Orthorhombic PtAu5Cu6 from first principles

The starting structure is a calculated one from the Alexandria database (agm006069247).

Method
The geometry is from r2SCAN (our DFT code, 500 eV cutoff) under symmetry constraints. Single-point runs followed with the hybrid HSE06 (our DFT code). Values from PBEsol (our DFT code) and the machine-learned potential PET-OMat-S follow a separate relaxation.

Computing times, on virtual CPUs of a shared AMD EPYC server
Method | k-points | One run
r2SCAN (our DFT code) | 9×9×9 | 3 min on 2 CPUs
r2SCAN (VASP) | 9×9×9 | not given
PBEsol (our DFT code) | 9×9×9 | 95 s on 2 CPUs
r2SCAN+SOC (our DFT code) | 9×9×9 | 1.8 min on 8 CPUs
HSE06 (our DFT code) | 9×9×9 | 2.5 min on 16 CPUs
HSE03 (our DFT code) | 9×9×9 | 1.8 min on 16 CPUs
PET-OMat-S | n/a | under 1 s on 1 CPU
One run is the wall time to compute the 12-atom cell from scratch, at fixed geometry with those k-points, plus any analysis of its bands, orbitals and charges, which differs between methods.

HSE06 tends to make a metal's bands too wide and its moments too large, so a GGA is often nearer to measurement. The density of states is a broadened average over interpolated bands, and can be 20% or more from the value at the Fermi level itself.

Structure
The crystal is orthorhombic (Immm). Its primitive cell in POSCAR format:
PtAu5Cu6
1.0
3.9742 0 0
1.9871 3.6181 -5.9709
1.9871 3.6181 5.9709
Cu Pt Au
6 1 5
Direct
0.7459 0.7541 0.7541
0.2541 0.2459 0.2459
0.7522 0.0837 0.412
0.2478 0.9163 0.588
0.2478 0.588 0.9163
0.7522 0.412 0.0837
0 0 0
0.5 0.5 0.5
0 0.6668 0.3332
0 0.3332 0.6668
0.5 0.8336 0.1664
0.5 0.1664 0.8336

Stability
At 0 K, PBEsol finds no imaginary vibration at the zone centre.

Properties
Property | r2SCAN | HSE06 | PBEsol | PET-OMat-S
Formation energy (eV/atom) | −0.088 | n/a | −0.082 | −0.088
Volume per atom (Å³) | 14.31 | n/a | 14.02 | 14.66
Bulk modulus (GPa) | n/a | n/a | 182 | 149
Density of states within 0.4 eV of E_F (states/eV per atom) | 0.26 | 0.19 | 0.27 | n/a
Shear modulus (GPa) | n/a | n/a | 58 | 40
Debye temperature from elasticity (K) | n/a | n/a | 271 | 226
Highest phonon at Γ (cm⁻¹) | n/a | n/a | 211 | 196

It has no band gap in r2SCAN. It has none in HSE06 or HSE03 either.